Relaxed structures: Pb2ZrTiO6

Hydrostatic pressure was applied to Pb2ZrTiO6. The atoms and the lattice relaxed at each pressure.

Pb2ZrTiO6 (P4/mmm), at 2.5 GPa, relaxed in PBEsol (VASP):
{"group": "P4/mmm", "cell": {"a": 5.66, "c": 4.041}, "sites": [["O", "1a", 0, 0, 0], ["O", "1c", 0.5, 0.5, 0], ["O", "4k", 0.2416, 0.2416, 0.5], ["Pb", "2f", 0, 0.5, 0], ["Ti", "1b", 0, 0, 0.5], ["Zr", "1d", 0.5, 0.5, 0.5]]}

Pb2ZrTiO6 (P4/mmm), at 5 GPa, relaxed in PBEsol (VASP):
{"group": "P4/mmm", "cell": {"a": 5.636, "c": 4.024}, "sites": [["O", "1a", 0, 0, 0], ["O", "1c", 0.5, 0.5, 0], ["O", "4k", 0.2416, 0.2416, 0.5], ["Pb", "2f", 0, 0.5, 0], ["Ti", "1b", 0, 0, 0.5], ["Zr", "1d", 0.5, 0.5, 0.5]]}

Pb2ZrTiO6 (P4/mmm), at 7.5 GPa, relaxed in PBEsol (VASP):
{"group": "P4/mmm", "cell": {"a": 5.613, "c": 4.007}, "sites": [["O", "1a", 0, 0, 0], ["O", "1c", 0.5, 0.5, 0], ["O", "4k", 0.2416, 0.2416, 0.5], ["Pb", "2f", 0, 0.5, 0], ["Ti", "1b", 0, 0, 0.5], ["Zr", "1d", 0.5, 0.5, 0.5]]}
